Relaxed structures: Zn3Ta2O8

In Zn3Ta2O8, one O atom in 16 (site 3 of 4) was replaced by H or Br. All runs used one cell of 26 atoms, in which the atoms and the lattice relaxed.

H substituting for O (site 3 of 4) in Zn3Ta2O8 (C2/c), 1 in 16, spin-polarized, relaxed in r2SCAN:
26
Lattice="4.4581 -4.2206 0.0167 4.4455 4.2073 0.0447 -4.1331 0.0353 8.4409" pbc="T T T"
Zn 5.906 -0.127 0.054
O 4.546 1.182 0.762
O 4.402 -3.363 0.909
Ta 4.688 3.042 1.141
O 2.138 -1.035 1.206
O 7.001 -1.113 1.271
Zn 3.429 -2.215 2.137
O -0.131 -1.109 3.019
O 4.74 -1.057 3.024
Ta 2.174 3.029 3.195
O 2.401 -3.33 3.357
O 2.237 1.16 3.48
Zn 3.742 0.155 4.174
Zn 0.908 -0.154 4.336
O 2.44 -1.136 5.071
O 2.322 3.368 5.168
Ta 2.487 -3.001 5.338
O 4.84 1.036 5.451
O -0.023 1.077 5.485
Zn 1.295 2.201 6.337
O 2.678 1.125 7.246
H -2.079 1.028 7.347
Ta 0.113 -2.986 7.355
O 0.473 3.448 7.587
O 0.333 -1.131 7.692
Zn -1.044 0.192 8.388

H substituting for O (site 3 of 4) in Zn3Ta2O8 (C2/c), 1 in 16, spin-polarized, relaxed in PBEsol:
26
Lattice="4.4446 -4.2244 0.014 4.4334 4.2125 0.0439 -4.1244 0.0366 8.4345" pbc="T T T"
Zn 5.888 -0.115 0.054
O 4.519 1.184 0.754
O 4.39 -3.371 0.912
Ta 4.671 3.044 1.137
O 2.135 -1.039 1.197
O 6.98 -1.107 1.267
Zn 3.419 -2.213 2.127
O -0.129 -1.106 3.022
O 4.725 -1.064 3.027
Ta 2.177 3.029 3.193
O 2.397 -3.334 3.35
O 2.242 1.159 3.479
Zn 3.734 0.142 4.184
Zn 0.907 -0.14 4.327
O 2.423 -1.141 5.064
O 2.321 3.376 5.164
Ta 2.477 -3.009 5.318
O 4.838 1.028 5.452
O -0.024 1.082 5.488
Zn 1.293 2.213 6.335
O 2.667 1.13 7.234
H -2.12 1.042 7.33
Ta 0.116 -2.988 7.359
O 0.47 3.455 7.582
O 0.336 -1.13 7.687
Zn -1.053 0.192 8.36

H substituting for O (site 3 of 4) in Zn3Ta2O8 (C2/c), 1 in 16, spin-polarized, relaxed in r2SCAN+rVV10:
26
Lattice="4.46 -4.2029 0.0094 4.4447 4.1868 0.0454 -4.1393 0.0447 8.371" pbc="T T T"
Zn 5.904 -0.145 0.042
O 4.559 1.164 0.766
O 4.42 -3.344 0.9
Ta 4.698 3.024 1.138
O 7.014 -1.119 1.242
O 2.146 -1.023 1.191
Zn 3.434 -2.202 2.114
O -0.136 -1.119 3.008
O 4.741 -1.042 2.986
Ta 2.17 3.016 3.167
O 2.398 -3.309 3.317
O 2.217 1.146 3.439
Zn 3.739 0.171 4.117
Zn 0.911 -0.172 4.316
O 2.459 -1.118 5.049
O 2.323 3.352 5.138
Ta 2.486 -2.983 5.301
O -0.025 1.065 5.439
O 4.835 1.056 5.386
Zn 1.278 2.191 6.282
O 2.663 1.123 7.179
Ta 0.093 -2.963 7.283
H -2.099 1.055 7.301
O 0.452 3.438 7.518
O 0.317 -1.109 7.605
Zn -1.049 0.219 8.312

Br substituting for O (site 3 of 4) in Zn3Ta2O8 (C2/c), 1 in 16, relaxed in r2SCAN:
26
Lattice="4.4729 -4.2402 0.0279 4.4724 4.2396 -0.0036 -4.1885 -0.0317 8.9218" pbc="T T T"
Zn 5.908 -0.17 0.018
Zn 3.247 -0.032 0.518
O 4.276 -3.395 0.901
O 4.688 1.18 0.909
Ta 4.64 3.072 1.166
O 6.992 -1.122 1.354
O 2.054 -1.061 1.512
Zn 3.453 -2.268 2.25
O -0.179 -1.016 3.12
O 4.769 -1.132 3.192
Ta 2.216 2.936 3.275
O 2.354 -3.393 3.419
O 2.408 1.096 3.602
Zn 0.958 -0.102 4.379
Zn 3.844 0.05 4.509
O 2.367 -1.203 5.135
Ta 2.495 -3.094 5.282
O 2.266 3.342 5.264
O -0.074 1.121 5.513
O 4.942 1.004 5.898
Zn 1.225 2.254 6.6
O 2.517 1.012 7.562
Ta -0.094 -3.106 7.83
Br -1.851 1.473 7.869
O 0.49 3.416 8.045
O 0.117 -1.25 8.254

Br substituting for O (site 3 of 4) in Zn3Ta2O8 (C2/c), 1 in 16, relaxed in PBEsol:
26
Lattice="4.4688 -4.2397 0.0312 4.4562 4.2264 0.0003 -4.1718 -0.0252 8.9109" pbc="T T T"
Zn 5.893 -0.176 0.033
Zn 3.221 -0.04 0.478
O 4.275 -3.395 0.899
O 4.662 1.169 0.908
Ta 4.621 3.06 1.167
O 6.98 -1.134 1.359
O 2.052 -1.063 1.51
Zn 3.456 -2.261 2.244
O -0.171 -1.003 3.118
O 4.767 -1.142 3.202
Ta 2.218 2.932 3.281
O 2.363 -3.394 3.411
O 2.423 1.09 3.614
Zn 0.959 -0.086 4.375
Zn 3.84 0.027 4.519
O 2.349 -1.206 5.137
Ta 2.495 -3.097 5.28
O 2.265 3.334 5.269
O -0.072 1.124 5.522
O 4.939 0.984 5.902
Zn 1.223 2.247 6.6
O 2.51 1.004 7.556
Ta -0.084 -3.107 7.823
Br -1.851 1.501 7.858
O 0.495 3.41 8.041
O 0.13 -1.25 8.234

Br substituting for O (site 3 of 4) in Zn3Ta2O8 (C2/c), 1 in 16, relaxed in r2SCAN+rVV10:
26
Lattice="4.4569 -4.2223 0.0178 4.466 4.2318 -0.0047 -4.1891 -0.0271 8.8708" pbc="T T T"
Zn 3.244 -0.021 0.54
O 4.274 -3.372 0.891
O 4.692 1.177 0.91
Ta 4.634 3.067 1.158
O 6.976 -1.107 1.325
O 2.048 -1.055 1.514
Zn 3.442 -2.264 2.235
O -0.187 -1.018 3.112
O 4.747 -1.116 3.158
Ta 2.207 2.928 3.251
O 2.321 -3.375 3.382
O 2.39 1.086 3.559
Zn 0.95 -0.104 4.359
Zn 3.83 0.063 4.471
O 2.364 -1.186 5.114
Ta 2.478 -3.078 5.243
O 2.265 3.333 5.236
O -0.076 1.121 5.481
O 4.923 1.022 5.845
Zn 1.207 2.258 6.556
O 2.497 1.02 7.499
Ta -0.109 -3.079 7.773
Br -1.855 1.474 7.831
O 0.479 3.416 7.994
O 0.093 -1.224 8.19
Zn 1.702 -0.193 8.862
